Relaxed structures: PtN2

Biaxial strain was applied to PtN2 in the (111) plane. Positive strain is tensile. The atoms and the rest of the lattice relaxed, so that the only stress is the imposed one.

PtN2 (Pa-3), relaxed in HSE06 (our DFT code):
{"group": "Pa-3", "cell": {"a": 4.783}, "sites": [["N", "8c", 0.0854, 0.5854, 0.9146], ["Pt", "4a", 0, 0, 0]]}

PtN2 (Pa-3), relaxed in N12 (VASP):
{"group": "Pa-3", "cell": {"a": 4.789}, "sites": [["N", "8c", 0.0843, 0.5843, 0.9157], ["Pt", "4a", 0, 0, 0]]}

PtN2 (Pa-3), relaxed in LDA (VASP):
{"group": "Pa-3", "cell": {"a": 4.777}, "sites": [["N", "8c", 0.0851, 0.5851, 0.9149], ["Pt", "4a", 0, 0, 0]]}

PtN2 (Pa-3), relaxed in r2SCAN+rVV10 (VASP):
{"group": "Pa-3", "cell": {"a": 4.82}, "sites": [["N", "8c", 0.0851, 0.5851, 0.9149], ["Pt", "4a", 0, 0, 0]]}

PtN2 (Pa-3), -0.5% biaxial strain in the (111) plane, relaxed in HSE06 (our DFT code):
{"group": "R-3", "cell": {"a": 6.73, "c": 8.32}, "sites": [["N", "6c", 0, 0, 0.415], ["N", "18f", 0.0523, 0.2761, 0.8616], ["Pt", "3a", 0, 0, 0], ["Pt", "9e", 0, 0.5, 0]]}

PtN2 (Pa-3), -0.5% biaxial strain in the (111) plane, relaxed in PBEsol (our DFT code):
{"group": "R-3", "cell": {"a": 6.752, "c": 8.35}, "sites": [["N", "6c", 0, 0, 0.4152], ["N", "18f", 0.0527, 0.2763, 0.8615], ["Pt", "3a", 0, 0, 0], ["Pt", "9e", 0, 0.5, 0]]}

PtN2 (Pa-3), -0.5% biaxial strain in the (111) plane, relaxed in r2SCAN (our DFT code):
{"group": "R-3", "cell": {"a": 6.783, "c": 8.386}, "sites": [["N", "6c", 0, 0, 0.4154], ["N", "18f", 0.053, 0.2764, 0.8614], ["Pt", "3a", 0, 0, 0], ["Pt", "9e", 0, 0.5, 0]]}

PtN2 (Pa-3), -0.5% biaxial strain in the (111) plane, relaxed in N12 (VASP):
{"group": "R-3", "cell": {"a": 6.739, "c": 8.33}, "sites": [["N", "6c", 0, 0, 0.416], ["N", "18f", 0.0537, 0.2768, 0.8612], ["Pt", "3a", 0, 0, 0], ["Pt", "9e", 0, 0.5, 0]]}

PtN2 (Pa-3), -0.5% biaxial strain in the (111) plane, relaxed in LDA (VASP):
{"group": "R-3", "cell": {"a": 6.721, "c": 8.312}, "sites": [["N", "6c", 0, 0, 0.4152], ["N", "18f", 0.0526, 0.2763, 0.8615], ["Pt", "3a", 0, 0, 0], ["Pt", "9e", 0, 0.5, 0]]}

PtN2 (Pa-3), -0.5% biaxial strain in the (111) plane, relaxed in r2SCAN+rVV10 (VASP):
{"group": "R-3", "cell": {"a": 6.782, "c": 8.386}, "sites": [["N", "6c", 0, 0, 0.4153], ["N", "18f", 0.0527, 0.2763, 0.8615], ["Pt", "3a", 0, 0, 0], ["Pt", "9e", 0, 0.5, 0]]}

PtN2 (Pa-3), -1% biaxial strain in the (111) plane, relaxed in HSE06 (our DFT code):
{"group": "R-3", "cell": {"a": 6.697, "c": 8.356}, "sites": [["N", "6c", 0, 0, 0.4153], ["N", "18f", 0.0518, 0.2758, 0.8613], ["Pt", "3a", 0, 0, 0], ["Pt", "9e", 0, 0.5, 0]]}

PtN2 (Pa-3), -1% biaxial strain in the (111) plane, relaxed in PBEsol (our DFT code):
{"group": "R-3", "cell": {"a": 6.719, "c": 8.388}, "sites": [["N", "6c", 0, 0, 0.4156], ["N", "18f", 0.0521, 0.276, 0.8612], ["Pt", "3a", 0, 0, 0], ["Pt", "9e", 0, 0.5, 0]]}

PtN2 (Pa-3), -1% biaxial strain in the (111) plane, relaxed in r2SCAN (our DFT code):
{"group": "R-3", "cell": {"a": 6.749, "c": 8.423}, "sites": [["N", "6c", 0, 0, 0.4158], ["N", "18f", 0.0524, 0.2761, 0.8612], ["Pt", "3a", 0, 0, 0], ["Pt", "9e", 0, 0.5, 0]]}

PtN2 (Pa-3), -1% biaxial strain in the (111) plane, relaxed in N12 (VASP):
{"group": "R-3", "cell": {"a": 6.705, "c": 8.367}, "sites": [["N", "6c", 0, 0, 0.4163], ["N", "18f", 0.0532, 0.2765, 0.861], ["Pt", "3a", 0, 0, 0], ["Pt", "9e", 0, 0.5, 0]]}

PtN2 (Pa-3), -1% biaxial strain in the (111) plane, relaxed in LDA (VASP):
{"group": "R-3", "cell": {"a": 6.688, "c": 8.352}, "sites": [["N", "6c", 0, 0, 0.4156], ["N", "18f", 0.0521, 0.2759, 0.8612], ["Pt", "3a", 0, 0, 0], ["Pt", "9e", 0, 0.5, 0]]}

PtN2 (Pa-3), -1% biaxial strain in the (111) plane, relaxed in r2SCAN+rVV10 (VASP):
{"group": "R-3", "cell": {"a": 6.748, "c": 8.424}, "sites": [["N", "6c", 0, 0, 0.4156], ["N", "18f", 0.0522, 0.276, 0.8612], ["Pt", "3a", 0, 0, 0], ["Pt", "9e", 0, 0.5, 0]]}

PtN2 (Pa-3), -1.5% biaxial strain in the (111) plane, relaxed in HSE06 (our DFT code):
{"group": "R-3", "cell": {"a": 6.663, "c": 8.392}, "sites": [["N", "6c", 0, 0, 0.4157], ["N", "18f", 0.0513, 0.2755, 0.8611], ["Pt", "3a", 0, 0, 0], ["Pt", "9e", 0, 0.5, 0]]}

PtN2 (Pa-3), -1.5% biaxial strain in the (111) plane, relaxed in PBEsol (our DFT code):
{"group": "R-3", "cell": {"a": 6.685, "c": 8.427}, "sites": [["N", "6c", 0, 0, 0.416], ["N", "18f", 0.0516, 0.2757, 0.861], ["Pt", "3a", 0, 0, 0], ["Pt", "9e", 0, 0.5, 0]]}

PtN2 (Pa-3), -1.5% biaxial strain in the (111) plane, relaxed in r2SCAN (our DFT code):
{"group": "R-3", "cell": {"a": 6.715, "c": 8.46}, "sites": [["N", "6c", 0, 0, 0.4161], ["N", "18f", 0.0519, 0.2758, 0.861], ["Pt", "3a", 0, 0, 0], ["Pt", "9e", 0, 0.5, 0]]}

PtN2 (Pa-3), -1.5% biaxial strain in the (111) plane, relaxed in N12 (VASP):
{"group": "R-3", "cell": {"a": 6.671, "c": 8.404}, "sites": [["N", "6c", 0, 0, 0.4166], ["N", "18f", 0.0527, 0.2762, 0.8608], ["Pt", "3a", 0, 0, 0], ["Pt", "9e", 0, 0.5, 0]]}

PtN2 (Pa-3), -1.5% biaxial strain in the (111) plane, relaxed in LDA (VASP):
{"group": "R-3", "cell": {"a": 6.654, "c": 8.392}, "sites": [["N", "6c", 0, 0, 0.416], ["N", "18f", 0.0516, 0.2756, 0.861], ["Pt", "3a", 0, 0, 0], ["Pt", "9e", 0, 0.5, 0]]}

PtN2 (Pa-3), -1.5% biaxial strain in the (111) plane, relaxed in r2SCAN+rVV10 (VASP):
{"group": "R-3", "cell": {"a": 6.714, "c": 8.463}, "sites": [["N", "6c", 0, 0, 0.416], ["N", "18f", 0.0516, 0.2757, 0.861], ["Pt", "3a", 0, 0, 0], ["Pt", "9e", 0, 0.5, 0]]}

PtN2 (Pa-3), -1.5% biaxial strain in the (111) plane, other dimensions held, relaxed in HSE06 (our DFT code):
{"group": "R-3", "cell": {"a": 6.663, "c": 8.285}, "sites": [["N", "6c", 0, 0, 0.4148], ["N", "18f", 0.0515, 0.2757, 0.8615], ["Pt", "3a", 0, 0, 0], ["Pt", "9e", 0, 0.5, 0]]}

PtN2 (Pa-3), -1.5% biaxial strain in the (111) plane, other dimensions held, relaxed in PBEsol (our DFT code):
{"group": "R-3", "cell": {"a": 6.685, "c": 8.312}, "sites": [["N", "6c", 0, 0, 0.415], ["N", "18f", 0.0517, 0.2758, 0.8615], ["Pt", "3a", 0, 0, 0], ["Pt", "9e", 0, 0.5, 0]]}

PtN2 (Pa-3), -1.5% biaxial strain in the (111) plane, other dimensions held, relaxed in r2SCAN (our DFT code):
{"group": "R-3", "cell": {"a": 6.715, "c": 8.349}, "sites": [["N", "6c", 0, 0, 0.4152], ["N", "18f", 0.052, 0.2759, 0.8614], ["Pt", "3a", 0, 0, 0], ["Pt", "9e", 0, 0.5, 0]]}

PtN2 (Pa-3), -1.5% biaxial strain in the (111) plane, other dimensions held, relaxed in N12 (VASP):
{"group": "R-3", "cell": {"a": 6.671, "c": 8.295}, "sites": [["N", "6c", 0, 0, 0.4157], ["N", "18f", 0.0527, 0.2763, 0.8613], ["Pt", "3a", 0, 0, 0], ["Pt", "9e", 0, 0.5, 0]]}

PtN2 (Pa-3), -1.5% biaxial strain in the (111) plane, other dimensions held, relaxed in LDA (VASP):
{"group": "R-3", "cell": {"a": 6.654, "c": 8.273}, "sites": [["N", "6c", 0, 0, 0.415], ["N", "18f", 0.0517, 0.2758, 0.8615], ["Pt", "3a", 0, 0, 0], ["Pt", "9e", 0, 0.5, 0]]}

PtN2 (Pa-3), -1.5% biaxial strain in the (111) plane, other dimensions held, relaxed in r2SCAN+rVV10 (VASP):
{"group": "R-3", "cell": {"a": 6.714, "c": 8.349}, "sites": [["N", "6c", 0, 0, 0.415], ["N", "18f", 0.0517, 0.2758, 0.8615], ["Pt", "3a", 0, 0, 0], ["Pt", "9e", 0, 0.5, 0]]}
